Relaxed structures: Sn2Ge3

In Sn2Ge3, one Sn atom in 12 (site 1 of 4) was replaced by As or Bi. All runs used one cell of 30 atoms, in which the atoms and the lattice relaxed.

Sn2Ge3 (Cm), relaxed in r2SCAN:
{"group": "Cm", "cell": {"a": 7.404, "b": 4.275, "c": 17.631, "beta": 98.05}, "sites": [["Ge", "2a", 0.0479, 0.5, 0.6438], ["Ge", "2a", 0.0949, 0.5, 0.7849], ["Ge", "2a", 0.1536, 0, 0.4605], ["Ge", "2a", 0.2005, 0, 0.6015], ["Ge", "2a", 0.2522, 0.5, 0.2566], ["Ge", "2a", 0.3509, 0, 0.0526], ["Sn", "2a", 0, 0, 0.0001], ["Sn", "2a", 0.3028, 0.5, 0.4083], ["Sn", "2a", 0.4015, 0, 0.2044], ["Sn", "2a", 0.4457, 0.5, 0.8373]]}

Sn2Ge3 (Cm), relaxed in PBEsol:
{"group": "Cm", "cell": {"a": 7.388, "b": 4.268, "c": 17.597, "beta": 98.08}, "sites": [["Ge", "2a", 0.1491, 0.5, 0.9475], ["Ge", "2a", 0.2477, 0, 0.7434], ["Ge", "2a", 0.2994, 0.5, 0.3981], ["Ge", "2a", 0.3464, 0.5, 0.5395], ["Ge", "2a", 0.4051, 0, 0.215], ["Ge", "2a", 0.4521, 0, 0.3563], ["Sn", "2a", 0.0001, 0, 0.0001], ["Sn", "2a", 0.0541, 0, 0.1625], ["Sn", "2a", 0.0987, 0.5, 0.7958], ["Sn", "2a", 0.1973, 0, 0.5918]]}

Sn2Ge3 (Cm), relaxed in HSE06:
{"group": "Cm", "cell": {"a": 7.405, "b": 4.275, "c": 17.632, "beta": 98.05}, "sites": [["Ge", "2a", 0.048, 0.5, 0.6439], ["Ge", "2a", 0.095, 0.5, 0.7853], ["Ge", "2a", 0.1535, 0, 0.4602], ["Ge", "2a", 0.2005, 0, 0.6016], ["Ge", "2a", 0.2521, 0.5, 0.2564], ["Ge", "2a", 0.3509, 0, 0.0525], ["Sn", "2a", 0, 0, 0], ["Sn", "2a", 0.3027, 0.5, 0.4081], ["Sn", "2a", 0.4014, 0, 0.2042], ["Sn", "2a", 0.4458, 0.5, 0.8376]]}

As substituting for Sn (site 1 of 4) in Sn2Ge3 (Cm), 1 in 12, relaxed in r2SCAN:
30
Lattice="-6.3956 3.6868 0.0026 6.4006 3.6954 -0.0051 -2.123 -1.2257 -17.4611" pbc="T T T"
Sn -4.25 2.466 -17.43
Sn 0.015 2.468 -17.432
Sn 4.266 2.463 -14.683
Sn -4.259 2.46 -14.606
Sn 0.006 2.464 -14.609
Ge -2.126 1.223 -13.72
Ge 2.142 1.236 -13.718
Ge 0.002 4.93 -13.722
Ge -0.006 4.933 -11.251
Ge -2.127 1.216 -11.249
Ge 2.151 1.242 -11.25
Ge 0.009 0.005 -10.507
Ge -2.124 3.689 -10.52
Ge 2.138 3.698 -10.522
Ge -2.124 3.69 -8.055
Ge 2.139 3.697 -8.058
Ge 0.009 0.005 -8.036
Sn -4.25 2.459 -7.129
Sn 0.009 2.472 -7.132
Sn 4.269 2.465 -7.144
Ge -4.242 2.451 -4.472
Ge 0.006 2.483 -4.474
Ge 4.254 2.456 -4.486
Sn -2.1 1.215 -3.561
Sn 2.117 1.222 -3.563
Sn 0.007 4.956 -3.564
Ge -2.056 1.184 -0.897
Ge 2.059 1.189 -0.902
Ge 0.002 5.01 -0.9
As 0.001 0.001 -0.007

As substituting for Sn (site 1 of 4) in Sn2Ge3 (Cm), 1 in 12, relaxed in PBEsol:
30
Lattice="-6.3821 3.6783 0.0031 6.3877 3.6879 -0.0062 -2.1166 -1.222 -17.4222" pbc="T T T"
Sn -4.239 2.461 -17.389
Sn 0.017 2.464 -17.392
Sn 4.258 2.458 -14.663
Sn -4.249 2.455 -14.577
Sn 0.007 2.46 -14.58
Ge -2.119 1.219 -13.693
Ge 2.139 1.235 -13.692
Ge 0.002 4.921 -13.696
Ge -2.12 1.211 -11.223
Ge 2.149 1.24 -11.225
Ge -0.006 4.924 -11.226
Ge 0.013 0.008 -10.486
Ge -2.117 3.68 -10.504
Ge 2.134 3.693 -10.507
Ge 0.012 0.007 -8.015
Ge -2.118 3.681 -8.04
Ge 2.135 3.691 -8.043
Sn -4.238 2.453 -7.108
Sn 0.011 2.469 -7.111
Sn 4.261 2.46 -7.13
Ge -4.23 2.444 -4.457
Ge 4.243 2.45 -4.478
Ge 0.007 2.481 -4.46
Sn 2.112 1.219 -3.55
Sn 0.007 4.949 -3.552
Sn -2.092 1.21 -3.549
Ge -2.049 1.178 -0.892
Ge 2.052 1.185 -0.896
Ge 0.002 5.002 -0.895
As 0.001 0.001 -0.001

As substituting for Sn (site 1 of 4) in Sn2Ge3 (Cm), 1 in 12, relaxed in HSE06:
30
Lattice="-6.397 3.6882 0.0023 6.4015 3.6959 -0.0046 -2.1245 -1.2266 -17.4636" pbc="T T T"
Sn -4.253 2.466 -17.432
Sn 0.014 2.468 -17.435
Sn 4.267 2.463 -14.692
Sn -4.261 2.461 -14.615
Sn 0.005 2.464 -14.617
Ge -2.127 1.224 -13.729
Ge 2.141 1.236 -13.728
Ge 0.001 4.93 -13.731
Ge -2.128 1.216 -11.252
Ge 2.15 1.241 -11.254
Ge -0.006 4.933 -11.255
Ge 0.009 0.005 -10.51
Ge -2.125 3.69 -10.521
Ge 2.138 3.699 -10.524
Ge -2.126 3.691 -8.051
Ge 2.138 3.698 -8.053
Ge 0.008 0.005 -8.033
Sn -4.252 2.459 -7.126
Sn 0.008 2.472 -7.129
Sn 4.269 2.465 -7.14
Ge -4.244 2.451 -4.469
Ge 0.006 2.483 -4.471
Ge 4.254 2.456 -4.482
Sn -2.101 1.215 -3.559
Sn 2.116 1.222 -3.561
Sn 0.006 4.957 -3.561
Ge -2.057 1.185 -0.896
Ge 2.06 1.19 -0.9
Ge 0.002 5.01 -0.898
As 0.001 0.001 -0.007

Bi substituting for Sn (site 1 of 4) in Sn2Ge3 (Cm), 1 in 12, relaxed in r2SCAN:
30
Lattice="-6.4413 3.7153 0.0012 6.4444 3.7207 -0.0025 -2.1431 -1.2373 -17.5841" pbc="T T T"
Bi -2.142 -1.237 -17.577
Sn -4.288 2.482 -17.556
Sn 0.008 2.482 -17.557
Sn -4.292 2.479 -14.699
Sn 0.003 2.479 -14.7
Sn 4.296 2.481 -14.593
Ge 2.132 1.231 -13.764
Ge -2.145 1.261 -13.765
Ge 0.022 4.948 -13.766
Ge -2.146 1.245 -11.293
Ge 2.147 1.24 -11.294
Ge 0.008 4.955 -11.294
Ge -0.002 -0.001 -10.573
Ge -2.143 3.725 -10.567
Ge 2.157 3.718 -10.569
Ge 0 0 -8.107
Ge -2.143 3.722 -8.099
Ge 2.155 3.719 -8.1
Sn -4.294 2.481 -7.202
Sn 0.005 2.477 -7.203
Sn 4.303 2.485 -7.196
Ge -4.293 2.478 -4.541
Ge 0.003 2.48 -4.543
Ge 4.298 2.482 -4.538
Sn -2.146 1.241 -3.64
Sn 2.152 1.243 -3.642
Sn 0.005 4.957 -3.641
Ge -2.23 1.286 -0.984
Ge 2.23 1.287 -0.986
Ge 0.002 4.862 -0.985

Bi substituting for Sn (site 1 of 4) in Sn2Ge3 (Cm), 1 in 12, relaxed in PBEsol:
30
Lattice="-6.427 3.706 0.0018 6.4311 3.713 -0.0037 -2.1362 -1.2333 -17.5427" pbc="T T T"
Bi -2.135 -1.233 -17.53
Sn -4.275 2.477 -17.509
Sn 0.012 2.478 -17.511
Sn -4.282 2.473 -14.668
Sn 0.005 2.474 -14.669
Sn 4.288 2.475 -14.565
Ge 2.128 1.228 -13.735
Ge -2.139 1.259 -13.737
Ge 0.025 4.937 -13.738
Ge -2.14 1.241 -11.265
Ge 2.145 1.239 -11.266
Ge 0.008 4.945 -11.267
Ge 0.001 0 -10.554
Ge 2.154 3.712 -10.551
Ge -2.136 3.716 -10.549
Ge 0.002 0.001 -8.087
Ge -2.137 3.714 -8.081
Ge 2.152 3.712 -8.083
Sn -4.282 2.475 -7.183
Sn 0.007 2.473 -7.185
Sn 4.296 2.48 -7.179
Ge -4.28 2.471 -4.528
Ge 0.004 2.476 -4.53
Ge 4.289 2.476 -4.527
Sn -2.137 1.238 -3.63
Sn 2.147 1.24 -3.632
Sn 0.007 4.949 -3.631
Ge -2.222 1.281 -0.98
Ge 2.222 1.283 -0.983
Ge 0.003 4.854 -0.981

Bi substituting for Sn (site 1 of 4) in Sn2Ge3 (Cm), 1 in 12, relaxed in HSE06:
30
Lattice="-6.4421 3.7165 0.001 6.4445 3.7207 -0.0019 -2.1442 -1.2379 -17.5848" pbc="T T T"
Bi -2.143 -1.238 -17.579
Sn -4.29 2.482 -17.555
Sn 0.007 2.481 -17.556
Sn -4.293 2.479 -14.706
Sn 0.003 2.48 -14.707
Sn 4.297 2.481 -14.604
Ge 2.132 1.231 -13.774
Ge -2.145 1.261 -13.775
Ge 0.022 4.949 -13.776
Ge -2.147 1.244 -11.297
Ge 2.147 1.24 -11.297
Ge 0.007 4.956 -11.298
Ge -0.003 -0.001 -10.575
Ge -2.144 3.725 -10.569
Ge 2.157 3.718 -10.57
Ge -0.001 0 -8.102
Ge -2.144 3.722 -8.094
Ge 2.154 3.719 -8.095
Sn -4.295 2.481 -7.198
Sn 0.004 2.477 -7.199
Sn 4.303 2.484 -7.191
Ge -4.293 2.478 -4.537
Ge 0.002 2.48 -4.538
Ge 4.298 2.481 -4.533
Sn -2.146 1.241 -3.636
Sn 2.151 1.242 -3.638
Sn 0.004 4.958 -3.637
Ge -2.228 1.285 -0.98
Ge 2.227 1.286 -0.982
Ge 0.002 4.865 -0.981
